Relaxed structures: Ba3SrTa2O9

Hydrostatic pressure was applied to Ba3SrTa2O9. The atoms and the lattice relaxed at each pressure.

Ba3SrTa2O9 (P63/m), relaxed in PBEsol (Quantum ESPRESSO):
{"group": "P6_3/m", "cell": {"a": 6.048, "c": 15.445}, "sites": [["Ba", "2a", 0, 0, 0.25], ["Ba", "4f", "1/3", "2/3", 0.1211], ["O", "6h", 0.0434, 0.5694, 0.75], ["O", "12i", 0.1116, 0.3523, 0.599], ["Sr", "2b", 0, 0, 0], ["Ta", "4f", "1/3", "2/3", 0.6547]]}

Ba3SrTa2O9 (P63/m), relaxed in optPBE-vdW (VASP):
{"group": "P6_3/m", "cell": {"a": 6.143, "c": 15.524}, "sites": [["Ba", "2a", 0, 0, 0.25], ["Ba", "4f", "1/3", "2/3", 0.1187], ["O", "6h", 0.045, 0.5743, 0.75], ["O", "12i", 0.1105, 0.3559, 0.5977], ["Sr", "2b", 0, 0, 0], ["Ta", "4f", "1/3", "2/3", 0.6541]]}

Ba3SrTa2O9 (P63/m), at 3 GPa, relaxed in HSE06 (VASP):
{"group": "P6_3/m", "cell": {"a": 6.033, "c": 15.28}, "sites": [["Ba", "2a", 0, 0, 0.25], ["Ba", "4f", "1/3", "2/3", 0.1184], ["O", "6h", 0.0446, 0.5724, 0.75], ["O", "12i", 0.1103, 0.3549, 0.5978], ["Sr", "2b", 0, 0, 0], ["Ta", "4f", "1/3", "2/3", 0.6541]]}

Ba3SrTa2O9 (P63/m), at 3 GPa, relaxed in PBEsol (Quantum ESPRESSO):
{"group": "P6_3/m", "cell": {"a": 6.009, "c": 15.161}, "sites": [["Ba", "2a", 0, 0, 0.25], ["Ba", "4f", "1/3", "2/3", 0.1173], ["O", "6h", 0.0414, 0.5687, 0.75], ["O", "12i", 0.1102, 0.352, 0.5972], ["Sr", "2b", 0, 0, 0], ["Ta", "4f", "1/3", "2/3", 0.654]]}

Ba3SrTa2O9 (P63/m), at 3 GPa, relaxed in r2SCAN (VASP):
{"group": "P6_3/m", "cell": {"a": 6.051, "c": 15.211}, "sites": [["Ba", "2a", 0, 0, 0.25], ["Ba", "4f", "1/3", "2/3", 0.116], ["O", "6h", 0.0432, 0.5699, 0.75], ["O", "12i", 0.1118, 0.3547, 0.5968], ["Sr", "2b", 0, 0, 0], ["Ta", "4f", "1/3", "2/3", 0.6537]]}

Ba3SrTa2O9 (P63/m), at 3 GPa, relaxed in optPBE-vdW (VASP):
{"group": "P6_3/m", "cell": {"a": 6.099, "c": 15.249}, "sites": [["Ba", "2a", 0, 0, 0.25], ["Ba", "4f", "1/3", "2/3", 0.1153], ["O", "6h", 0.0427, 0.5732, 0.75], ["O", "12i", 0.1092, 0.3555, 0.596], ["Sr", "2b", 0, 0, 0], ["Ta", "4f", "1/3", "2/3", 0.6534]]}

Ba3SrTa2O9 (P63/m), at 6 GPa, relaxed in HSE06 (VASP):
{"group": "P6_3/m", "cell": {"a": 5.997, "c": 15.041}, "sites": [["Ba", "2a", 0, 0, 0.25], ["Ba", "4f", "1/3", "2/3", 0.1152], ["O", "6h", 0.0427, 0.5717, 0.75], ["O", "12i", 0.109, 0.3547, 0.5963], ["Sr", "2b", 0, 0, 0], ["Ta", "4f", "1/3", "2/3", 0.6535]]}

Ba3SrTa2O9 (P63/m), at 6 GPa, relaxed in PBEsol (Quantum ESPRESSO):
{"group": "P6_3/m", "cell": {"a": 5.976, "c": 14.922}, "sites": [["Ba", "2a", 0, 0, 0.25], ["Ba", "4f", "1/3", "2/3", 0.114], ["O", "6h", 0.0395, 0.5681, 0.75], ["O", "12i", 0.109, 0.352, 0.5957], ["Sr", "2b", 0, 0, 0], ["Ta", "4f", "1/3", "2/3", 0.6534]]}

Ba3SrTa2O9 (P63/m), at 6 GPa, relaxed in r2SCAN (VASP):
{"group": "P6_3/m", "cell": {"a": 6.016, "c": 14.985}, "sites": [["Ba", "2a", 0, 0, 0.25], ["Ba", "4f", "1/3", "2/3", 0.1131], ["O", "6h", 0.0413, 0.5694, 0.75], ["O", "12i", 0.1103, 0.3547, 0.5954], ["Sr", "2b", 0, 0, 0], ["Ta", "4f", "1/3", "2/3", 0.6532]]}

Ba3SrTa2O9 (P63/m), at 6 GPa, relaxed in optPBE-vdW (VASP):
{"group": "P6_3/m", "cell": {"a": 6.061, "c": 15.015}, "sites": [["Ba", "2a", 0, 0, 0.25], ["Ba", "4f", "1/3", "2/3", 0.1125], ["O", "6h", 0.0407, 0.5725, 0.75], ["O", "12i", 0.1078, 0.3554, 0.5946], ["Sr", "2b", 0, 0, 0], ["Ta", "4f", "1/3", "2/3", 0.6529]]}

Ba3SrTa2O9 (P63/m), at 9 GPa, relaxed in HSE06 (VASP):
{"group": "P6_3/m", "cell": {"a": 5.964, "c": 14.844}, "sites": [["Ba", "2a", 0, 0, 0.25], ["Ba", "4f", "1/3", "2/3", 0.1129], ["O", "6h", 0.0409, 0.5709, 0.75], ["O", "12i", 0.1078, 0.3545, 0.5951], ["Sr", "2b", 0, 0, 0], ["Ta", "4f", "1/3", "2/3", 0.6531]]}

Ba3SrTa2O9 (P63/m), at 9 GPa, relaxed in PBEsol (Quantum ESPRESSO):
{"group": "P6_3/m", "cell": {"a": 5.946, "c": 14.724}, "sites": [["Ba", "2a", 0, 0, 0.25], ["Ba", "4f", "1/3", "2/3", 0.1116], ["O", "6h", 0.0376, 0.5673, 0.75], ["O", "12i", 0.1077, 0.352, 0.5944], ["Sr", "2b", 0, 0, 0], ["Ta", "4f", "1/3", "2/3", 0.6529]]}

Ba3SrTa2O9 (P63/m), at 9 GPa, relaxed in r2SCAN (VASP):
{"group": "P6_3/m", "cell": {"a": 5.984, "c": 14.795}, "sites": [["Ba", "2a", 0, 0, 0.25], ["Ba", "4f", "1/3", "2/3", 0.1109], ["O", "6h", 0.0395, 0.5688, 0.75], ["O", "12i", 0.109, 0.3547, 0.5942], ["Sr", "2b", 0, 0, 0], ["Ta", "4f", "1/3", "2/3", 0.6528]]}

Ba3SrTa2O9 (P63/m), at 9 GPa, relaxed in optPBE-vdW (VASP):
{"group": "P6_3/m", "cell": {"a": 6.024, "c": 14.834}, "sites": [["Ba", "2a", 0, 0, 0.25], ["Ba", "4f", "1/3", "2/3", 0.1106], ["O", "6h", 0.0385, 0.5712, 0.75], ["O", "12i", 0.1068, 0.355, 0.5935], ["Sr", "2b", 0, 0, 0], ["Ta", "4f", "1/3", "2/3", 0.6525]]}
